Relaxed structures: Ag3PSe4

In Ag3PSe4, one P atom in 4 was replaced by Be, Cr or Pd. All runs used one cell of 32 atoms, in which the atoms and the lattice relaxed.

Be substituting for P in Ag3PSe4 (Pmn21), 1 in 4, relaxed in r2SCAN:
32
Lattice="0 -7.3428 6.6871 0 7.3169 6.6593 -7.8556 0.013 -6.6732" pbc="T T T"
Ag -6.308 -1.987 -2.762
Se -4.034 0.505 -0.885
Se -5.707 4.688 -0.521
Se -5.725 -2.639 -0.297
P -3.897 -1.469 0.207
Ag -5.485 -5.392 0.49
Ag -2.37 1.938 0.476
Ag -5.639 2.043 0.483
Se -4.053 6.017 2.438
Se -3.802 -1.313 2.452
Se 0 -0.503 2.588
Ag -3.951 -6.054 2.923
Se -6.154 -4.737 2.879
Ag -3.905 1.276 2.909
Se -1.701 2.593 2.865
Se -1.763 -4.679 3.037
Se -6.093 2.65 3.023
Ag -6.097 -2.238 3.544
Ag -1.759 5.091 3.53
Be 0 1.413 3.658
Ag -1.548 -2 3.911
Se -3.821 0.492 5.788
Se 0 1.499 5.845
Se 0 -5.951 5.929
Se -2.149 4.675 6.152
Se -2.13 -2.652 6.376
Ag 0 -1.026 6.381
Ag 0 6.129 6.672
P -3.959 -1.482 6.881
Ag -2.216 2.03 7.156
Se 0 -0.55 9.309
P 0 1.414 10.34

Be substituting for P in Ag3PSe4 (Pmn21), 1 in 4, relaxed in PBEsol:
32
Lattice="0 -7.2688 6.5797 0 7.2235 6.5308 -7.7264 0.0226 -6.5553" pbc="T T T"
Ag -6.205 -1.978 -2.692
Se -3.988 0.524 -0.925
Se -5.645 4.609 -0.534
Se -5.651 -2.632 -0.261
P -3.819 -1.438 0.222
Ag -5.366 -5.3 0.45
Ag -2.361 1.946 0.425
Ag -5.498 2.061 0.467
Se -3.736 -1.3 2.487
Se 0 -0.526 2.532
Se -3.99 5.946 2.463
Se -6.049 -4.695 2.835
Ag -3.851 1.256 2.849
Se -1.677 2.551 2.81
Ag -3.875 -5.99 2.874
Se -1.755 -4.603 2.993
Se -5.971 2.643 2.968
Ag -6.028 -2.216 3.481
Ag -1.698 5.03 3.457
Be 0 1.372 3.611
Ag -1.521 -2.001 3.863
Se -3.739 0.501 5.631
Se 0 1.469 5.789
Se 0 -5.904 5.893
Se -2.081 4.587 6.021
Ag 0 -1.049 6.232
Se -2.076 -2.654 6.295
Ag 0 6.046 6.516
P -3.908 -1.46 6.777
Ag -2.228 2.038 7.022
Se 0 -0.583 9.063
P 0 1.365 10.157

Cr substituting for P in Ag3PSe4 (Pmn21), 1 in 4, spin-polarized, relaxed in r2SCAN:
32
Lattice="0 -7.311 6.6996 0 7.3135 6.7014 -7.9792 -0.0012 -6.7005" pbc="T T T"
Ag -6.368 -2.055 -2.824
Se -4.033 0.494 -0.86
Se -5.783 4.664 -0.432
Se -5.8 -2.625 -0.328
P -3.966 -1.466 0.231
Ag -5.576 -5.27 0.427
Ag -2.403 2.043 0.428
Ag -5.658 1.995 0.503
Se -3.875 -1.331 2.459
Se 0 -0.565 2.544
Se -4.105 5.982 2.46
Se -6.127 -4.661 2.91
Se -1.852 2.651 2.911
Ag -3.958 -6.072 2.97
Se -1.761 -4.686 2.991
Ag -4.022 1.24 2.97
Se -6.219 2.626 2.992
Cr 0 1.473 3.614
Ag -6.156 -2.095 3.715
Ag -1.823 5.217 3.716
Ag -1.612 -2.053 3.876
Se -3.946 0.495 5.84
Se 0 -5.925 5.884
Se 0 1.485 5.918
Ag 0 -1.081 6.306
Se -2.196 4.665 6.268
Se -2.179 -2.624 6.373
Ag 0 6.126 6.564
P -4.013 -1.465 6.931
Ag -2.322 1.996 7.204
Se 0 -0.561 9.327
P 0 1.403 10.357

Cr substituting for P in Ag3PSe4 (Pmn21), 1 in 4, spin-polarized, relaxed in PBEsol:
32
Lattice="0 -7.2349 6.5162 0 7.2751 6.559 -7.8288 -0.0201 -6.5376" pbc="T T T"
Ag -6.187 -2.111 -2.837
Se -3.932 0.507 -0.877
Se -5.678 4.575 -0.362
Se -5.779 -2.584 -0.3
P -3.92 -1.449 0.247
Ag -5.459 -5.168 0.378
Ag -2.37 2.087 0.4
Ag -5.471 1.995 0.513
Se -3.876 -1.326 2.49
Se 0 -0.563 2.473
Se -3.953 5.929 2.512
Se -6.061 -4.603 2.842
Ag -3.955 -6.027 2.874
Se -1.782 -4.649 2.941
Ag -3.874 1.228 2.895
Se -1.768 2.652 2.863
Se -6.047 2.606 2.963
Cr 0 1.414 3.586
Ag -6.206 -2.078 3.685
Ag -1.642 -2.091 3.701
Ag -1.622 5.177 3.706
Se -3.897 0.527 5.66
Se 0 -5.913 5.811
Ag 0 -0.934 5.769
Se 0 1.595 5.851
Se -2.05 -2.564 6.238
Se -2.151 4.595 6.175
Ag 0 6.043 6.328
P -3.909 -1.429 6.785
Ag -2.357 2.015 7.051
Se 0 -0.512 8.979
P 0 1.398 10.129

Pd substituting for P in Ag3PSe4 (Pmn21), 1 in 4, relaxed in r2SCAN:
32
Lattice="0 -7.0801 6.6831 0 7.2292 6.8484 -7.9476 -0.0745 -6.7658" pbc="T T T"
Ag -6.445 -1.821 -2.84
Se -4 0.613 -0.807
Se -5.936 -2.417 -0.369
P -4.018 -1.386 0.188
Ag -5.703 -5.154 0.447
Ag -2.244 2 0.53
Ag -5.665 1.929 0.67
Se 0 -0.687 2.168
Se -3.923 -1.392 2.426
Se -4.025 5.762 2.508
Se -6.191 -4.696 2.933
Ag -3.942 -5.974 2.981
Se -1.787 -4.482 3.044
Se -1.757 2.458 3.015
Ag -4.005 1.181 3.064
Se -6.16 2.673 3.127
Ag -6.259 -2.136 3.647
Ag -1.688 5.018 3.73
Ag -1.503 -1.746 3.925
Pd 0 0.984 3.877
Se 0 -5.897 5.846
Se -3.947 0.687 5.959
Se 0 2.027 6.079
Se -5.577 -2.597 6.176
Se -2.371 4.558 6.258
Se -2.011 -2.342 6.397
Ag 0 5.726 6.362
Ag 0 -0.533 6.467
P -3.93 -1.311 6.954
Ag -2.283 2.003 7.436
Se 0 -0.389 9.357
P 0 1.534 10.485

Pd substituting for P in Ag3PSe4 (Pmn21), 1 in 4, relaxed in PBEsol:
32
Lattice="0 -7.0148 6.5605 0 7.1355 6.6942 -7.8187 -0.0604 -6.6274" pbc="T T T"
Ag -6.332 -1.821 -2.781
Se -3.944 0.622 -0.845
Se -5.852 -2.424 -0.332
P -3.935 -1.363 0.208
Ag -5.56 -5.077 0.435
Ag -2.258 1.998 0.502
Ag -5.531 1.937 0.657
Se 0 -0.738 2.089
Se -3.869 -1.374 2.464
Se -3.949 5.701 2.531
Ag -3.906 -5.892 2.914
Se -6.119 -4.634 2.883
Se -1.7 2.441 2.949
Se -1.799 -4.407 3.018
Ag -3.912 1.183 2.981
Se -6.019 2.669 3.085
Ag -6.223 -2.103 3.572
Ag -1.596 4.972 3.639
Ag -1.487 -1.76 3.846
Pd 0 0.909 3.802
Se 0 -5.836 5.819
Se -3.874 0.683 5.782
Se -5.523 -2.617 6.043
Se 0 1.961 5.986
Se -2.296 4.459 6.11
Ag 0 5.667 6.15
Se -1.967 -2.364 6.295
Ag 0 -0.591 6.273
P -3.884 -1.303 6.835
Ag -2.288 1.997 7.284
Se 0 -0.388 9.082
P 0 1.508 10.284
